Computed properties of Zr4CN3 (Amm2)

Zr4CN3 was modelled from Nb4CN3 (Amm2; itself made from NbN by substitution) by replacing Nb by Zr.

Structure relaxed by r2SCAN in a DFT program. Relaxed separately: the hybrid HSE06.

Computing times, on virtual CPUs of a shared AMD EPYC server
Method | k-points | One run
r2SCAN | 14×8×8 | 2 min on 1 CPU
r2SCAN+SOC | 14×8×8 | 2.4 min on 2 CPUs
HSE06 | 11×7×7 | 62 s on 6 CPUs
One run is the wall time to compute the 8-atom cell from scratch, at fixed geometry with those k-points, plus any analysis of its bands, orbitals and charges, which differs between methods.

The formation energy's elemental references include diamond-cubic C. The resistivity is only the part that phonons cause in a perfect, ordered crystal, by the Boltzmann equation with harmonic phonons and no thermal expansion. In tests, half of 74 compounds measured 1.1 to 2 times r2SCAN's value, or 1.2 to 2.1 times PBEsol's, in part from their defects. A quarter measured more, carbides often several times as much, and a few about a third less than was computed. With a mean free path under about 3 nm a real metal's resistivity begins to saturate. That is left out, and may be why PBEsol puts titanium's and vanadium's about 25% high. Vanadium's is 60% high in r2SCAN, which makes its coupling too strong. The mean over directions is the inverse of the mean conductivity, and is near a polycrystal's value. HSE06 tends to make a metal's bands too wide and its moments too large, so a GGA is often nearer to measurement.

The crystal is orthorhombic (Amm2). Its primitive cell in JSON:
{"lattice_angstrom": [[3.1706, 0.0, 0.0], [0.0, 2.9032, 5.4874], [0.0, -2.9032, 5.4874]], "species": ["C", "N", "N", "N", "Zr", "Zr", "Zr", "Zr"], "fractional": [[0.0, 0.5853, 0.5853], [0.5, 0.8361, 0.8361], [0.5, 0.3327, 0.3327], [0.0, 0.0789, 0.0789], [0.0, 0.167, 0.6672], [0.5, 0.9151, 0.4176], [0.0, 0.6672, 0.167], [0.5, 0.4176, 0.9151]]}

Method | Formation energy (eV/atom) | Volume per atom (Å³) | Resistivity from phonons at 300 K (mean over directions), in μΩ cm
r2SCAN | −1.250 | 12.63 | 93.0
HSE06 | −1.146 | 12.46 | n/a

It has no band gap in r2SCAN, and the states at the Fermi level are mainly Zr d. It has none in HSE06 either. PBEsol in a DFT program disagrees on the resistivity from phonons at 300 K (mean over directions), giving 64.7 μΩ cm.

At 0 K, r2SCAN finds no imaginary vibration in a supercell of 128 atoms.